Tetragonal Na4MgZn3As4 from first principles

This crystal was derived from NaMgAs (P4/nmm) by replacing 75% of the Mg by Zn in an ordered pattern.

How was it computed?
We optimised the atoms and lattice with plane-wave PBEsol in VASP, keeping the symmetry. We then ran the hybrid PBE0@PBE (GPAW) on the result. For comparison we relaxed it with the machine-learned potential PET-OMAD-S.

Computing times, on virtual CPUs of a shared Intel Xeon server
Method | k-points | One run
PBEsol (VASP) | 4×4×4 | not given
PBE0@PBE (GPAW) | 3×3×3 | 3.1 min on 4 CPUs
PET-OMAD-S | n/a | under 1 s on 1 CPU
One run is the wall time to compute the 12-atom cell from scratch, at fixed geometry with those k-points, plus any analysis of its bands, orbitals and charges, which differs between methods.

The thermal expansion is from quasi-harmonic theory to first order, for the perfect crystal. Against 85 measured crystals, PBEsol's mean coefficient was typically 8% off in insulators and 12% in metals, mostly too low, and one time in ten a quarter off or more. The phonons were computed in supercells, with k-meshes of their own. The learned potential's expansion is only a rough guide: typically 10% off PBEsol's, and at times a third or more.

What does the calculation predict?
Property | PBEsol | PBE0@PBE | PET-OMAD-S
Band gap (eV) | 0.48 | 1.83 | n/a
Formation energy (eV/atom) | −0.456 | n/a | −0.457
Volume per atom (Å³) | 20.57 | n/a | 20.63
Mean linear thermal expansion coefficient at 300 K (10⁻⁶/K) | 22.2 | n/a | 26.8

In PBEsol the gap is direct in this ordered cell; the valence edge is mainly As p; the conduction edge is mainly As s and Zn s.

What is known of its stability?
At 0 K, PBEsol finds no imaginary vibration at the zone centre.

Where are the atoms?
data_Na4MgZn3As4
_symmetry_space_group_name_H-M 'I-42m'
_symmetry_Int_Tables_number 121
_cell_length_a 5.906
_cell_length_b 5.906
_cell_length_c 14.152
_cell_angle_alpha 90
_cell_angle_beta 90
_cell_angle_gamma 90
loop_
_atom_site_label
_atom_site_fract_x
_atom_site_fract_y
_atom_site_fract_z
Na1 0.245 0.245 0.3225
Zn1 0 0.5 0
Mg1 0 0 0
Zn2 0 0 0.5
As1 0.2546 0.2546 0.109